Relaxed structures: Na2TiTeO6

In Na2TiTeO6, a fraction x of the Na atoms was replaced by Li. Every composition used one cell of 10 atoms with 2 of these sites, and the atoms and the lattice relaxed.

Na2TiTeO6 (R3), relaxed in r2SCAN+D3(BJ)-ATM (our DFT code):
{"group": "R3", "cell": {"a": 5.213, "c": 15.568}, "sites": [["Na", "3a", 0, 0, 0], ["Na", "3a", 0, 0, 0.7187], ["O", "9b", 0.0165, 0.6238, 0.7927], ["O", "9b", 0.0598, 0.3385, 0.2663], ["Te", "3a", 0, 0, 0.2029], ["Ti", "3a", 0, 0, 0.5174]]}

Na2TiTeO6 (R3), relaxed in SCAN+rVV10 (VASP):
{"group": "R3", "cell": {"a": 5.212, "c": 15.473}, "sites": [["Na", "3a", 0, 0, 0.0001], ["Na", "3a", 0, 0, 0.7186], ["O", "9b", 0.0168, 0.6247, 0.7923], ["O", "9b", 0.0598, 0.3391, 0.2667], ["Te", "3a", 0, 0, 0.2029], ["Ti", "3a", 0, 0, 0.5175]]}

NaLiTiTeO6 (R3), relaxed in r2SCAN (our DFT code) (doubtful: two programs disagree under PBEsol):
{"group": "R3", "cell": {"a": 5.175, "c": 15.193}, "sites": [["Li", "3a", 0, 0, 0.0174], ["Na", "3a", 0, 0, 0.2798], ["O", "9b", 0.002, 0.3685, 0.064], ["O", "9b", 0.0608, 0.7118, 0.5395], ["Te", "3a", 0, 0, 0.7942], ["Ti", "3a", 0, 0, 0.4821]]}

NaLiTiTeO6 (R3), relaxed in PBEsol (our DFT code) (doubtful: two programs disagree under PBEsol):
{"group": "R3", "cell": {"a": 5.181, "c": 15.37}, "sites": [["Li", "3a", 0, 0, 0.9778], ["Na", "3a", 0, 0, 0.7208], ["O", "9b", 0.0137, 0.6207, 0.7949], ["O", "9b", 0.0368, 0.3375, 0.2694], ["Te", "3a", 0, 0, 0.206], ["Ti", "3a", 0, 0, 0.5187]]}

NaLiTiTeO6 (R3), relaxed in r2SCAN+D3(BJ)-ATM (our DFT code):
{"group": "R3", "cell": {"a": 5.164, "c": 14.962}, "sites": [["Li", "3a", 0, 0, 0.0126], ["Na", "3a", 0, 0, 0.2796], ["O", "9b", 0.0026, 0.3677, 0.0636], ["O", "9b", 0.0625, 0.7128, 0.5414], ["Te", "3a", 0, 0, 0.7941], ["Ti", "3a", 0, 0, 0.483]]}

Li2TiTeO6 (R3), relaxed in r2SCAN (our DFT code):
{"group": "R3", "cell": {"a": 5.108, "c": 14.201}, "sites": [["Li", "3a", 0, 0, 0.0064], ["Li", "3a", 0, 0, 0.2793], ["O", "9b", 0.0096, 0.377, 0.0604], ["O", "9b", 0.0442, 0.6904, 0.5455], ["Te", "3a", 0, 0, 0.7936], ["Ti", "3a", 0, 0, 0.4869]]}

Li2TiTeO6 (R3), relaxed in r2SCAN+D3(BJ)-ATM (our DFT code):
{"group": "R3", "cell": {"a": 5.094, "c": 14.082}, "sites": [["Li", "3a", 0, 0, 0.7202], ["Li", "3a", 0, 0, 0.9944], ["O", "9b", 0.0209, 0.6441, 0.7873], ["O", "9b", 0.0434, 0.3435, 0.2735], ["Te", "3a", 0, 0, 0.2067], ["Ti", "3a", 0, 0, 0.5126]]}

Li2TiTeO6 (R3), relaxed in SCAN+rVV10 (VASP):
{"group": "R3", "cell": {"a": 5.095, "c": 13.994}, "sites": [["Li", "3a", 0, 0, 0.0047], ["Li", "3a", 0, 0, 0.2783], ["O", "9b", 0.0113, 0.3768, 0.0598], ["O", "9b", 0.0432, 0.6883, 0.5469], ["Te", "3a", 0, 0, 0.7934], ["Ti", "3a", 0, 0, 0.4876]]}
